Relaxed structures: Ag

A uniaxial stress strained pure Ag along [001]. Positive strain is tensile. The atoms and the rest of the lattice relaxed, so that the only stress is the imposed one.

Ag (Fm-3m), -2% uniaxial strain along [001], relaxed in PBE (GPAW):
{"group": "I4/mmm", "cell": {"a": 2.956, "c": 4.062}, "sites": [["Ag", "2a", 0, 0, 0]]}

Ag (Fm-3m), -1% uniaxial strain along [001], relaxed in PBE (GPAW):
{"group": "I4/mmm", "cell": {"a": 2.943, "c": 4.103}, "sites": [["Ag", "2a", 0, 0, 0]]}

Ag (Fm-3m), +1% uniaxial strain along [001], relaxed in PBE (GPAW):
{"group": "I4/mmm", "cell": {"a": 2.917, "c": 4.186}, "sites": [["Ag", "2a", 0, 0, 0]]}

Ag (Fm-3m), +2% uniaxial strain along [001], relaxed in PBE (GPAW):
{"group": "I4/mmm", "cell": {"a": 2.906, "c": 4.227}, "sites": [["Ag", "2a", 0, 0, 0]]}

Ag (Fm-3m), +2% uniaxial strain along [001], other dimensions held, relaxed in PBE (GPAW):
{"group": "I4/mmm", "cell": {"a": 2.931, "c": 4.227}, "sites": [["Ag", "2a", 0, 0, 0]]}
